Relaxed structures: AgAl

In AgAl, every Al atom was replaced by Li or Sn. Each began in the structure of AgAl, and the atoms and the lattice relaxed within its symmetry.

AgAl (I41/amd), relaxed in r2SCAN (VASP):
{"group": "I4_1/amd", "origin": 2, "cell": {"a": 3.998, "c": 8.239}, "sites": [["Ag", "4a", 0, 0.25, 0.875], ["Al", "4b", 0, 0.25, 0.375]]}

AgLi (I41/amd), relaxed in LDA (GPAW):
{"group": "I4_1/amd", "origin": 2, "cell": {"a": 3.857, "c": 7.964}, "sites": [["Ag", "4a", 0, 0.25, 0.875], ["Li", "4b", 0, 0.25, 0.375]]}

AgLi (I41/amd), relaxed in r2SCAN (VASP):
{"group": "I4_1/amd", "origin": 2, "cell": {"a": 3.974, "c": 8.135}, "sites": [["Ag", "4a", 0, 0.25, 0.875], ["Li", "4b", 0, 0.25, 0.375]]}

AgSn (I41/amd), unstable to distortion according to a learned potential, relaxed in PBEsol (VASP):
{"group": "I4_1/amd", "origin": 2, "cell": {"a": 4.291, "c": 9.088}, "sites": [["Ag", "4a", 0, 0.25, 0.875], ["Sn", "4b", 0, 0.25, 0.375]]}

AgSn (I41/amd), unstable to distortion according to a learned potential, relaxed in LDA (SIESTA):
{"group": "I4_1/amd", "origin": 2, "cell": {"a": 4.265, "c": 8.991}, "sites": [["Ag", "4a", 0, 0.25, 0.875], ["Sn", "4b", 0, 0.25, 0.375]]}

AgLi (I41/amd), held on the lattice of AgAl, relaxed in PBEsol (VASP):
{"group": "I4_1/amd", "origin": 2, "cell": {"a": 3.978, "c": 8.21}, "sites": [["Ag", "4a", 0, 0.25, 0.875], ["Li", "4b", 0, 0.25, 0.375]]}

AgLi (I41/amd), held on the lattice of AgAl, relaxed in LDA (SIESTA):
{"group": "I4_1/amd", "origin": 2, "cell": {"a": 3.938, "c": 8.157}, "sites": [["Ag", "4a", 0, 0.25, 0.875], ["Li", "4b", 0, 0.25, 0.375]]}
